Monoclinic NbHfPt2Te8 from first principles

This crystal was modelled from NbSnPt2S8 (C2/m; itself made from SnS2 by substitution) by replacing Sn by Hf, then replacing S by Te.

Method
We optimised the atoms and lattice with plane-wave r2SCAN+rVV10 in our DFT code, keeping the symmetry. We then ran the hybrid HSE06 (our DFT code) and the hybrid HSEsol (our DFT code) on the result. For comparison we relaxed it with rVV10 (our DFT code).

Computing times, on virtual CPUs of a shared Intel Xeon server
Method | k-points | One run
r2SCAN+rVV10 (our DFT code) | 8×5×8 | 2.6 min on 4 CPUs
r2SCAN+rVV10 (VASP) | 8×5×8 | not given
rVV10 (our DFT code) | 8×5×8 | 3.1 min on 2 CPUs
MS1 (VASP) | 8×5×8 | not given
r2SCAN+SOC (our DFT code) | 8×5×8 | 4.4 min on 8 CPUs
HSE06 (our DFT code) | 8×5×8 | 4 min on 16 CPUs
HSEsol (our DFT code) | 8×5×8 | 2.4 min on 16 CPUs
One run is the wall time to compute the 12-atom cell from scratch, at fixed geometry with those k-points, plus any analysis of its bands, orbitals and charges, which differs between methods.

HSE06 tends to make a metal's bands too wide and its moments too large, so a GGA is often nearer to measurement. HSEsol tends to make a metal's bands too wide and its moments too large, so a GGA is often nearer to measurement. HSEsol is HSE06's screened hybrid on PBEsol in place of PBE. The density of states is a broadened average over interpolated bands, and can be 20% or more from the value at the Fermi level itself.

Structure
{"space_group": "C2/m (No. 12)", "abc_angstrom": [25.477, 3.936, 6.832], "angles": [90, 105.54, 90], "sites": [["Te", "4i", 0.3075, 0, 0.6392], ["Te", "4i", 0.0703, 0, 0.4084], ["Te", "4i", 0.807, 0, 0.1412], ["Te", "4i", 0.4289, 0, 0.1001], ["Nb", "2d", 0, 0.5, 0.5], ["Hf", "2a", 0, 0, 0], ["Pt", "4i", 0.2496, 0, 0.25]]}

Stability
At 0 K, rVV10 finds no imaginary vibration at the zone centre.

Properties
Property | Method and value
Formation energy (eV/atom) | r2SCAN+rVV10 gives −0.553, rVV10 gives −0.419
Volume per atom (Å³) | r2SCAN+rVV10 gives 27.51, rVV10 gives 28.55
Bulk modulus (GPa) | rVV10 gives 40
Density of states within 0.4 eV of E_F (states/eV per atom) | r2SCAN+rVV10 gives 0.41, HSE06 gives 0.33, rVV10 gives 0.49, HSEsol gives 0.33
Shear modulus (GPa) | rVV10 gives 22
Highest phonon at Γ (cm⁻¹) | rVV10 gives 198

It has no band gap in r2SCAN+rVV10, and the states at the Fermi level are mainly Nb d and Te p. It has none in HSE06 or HSEsol either.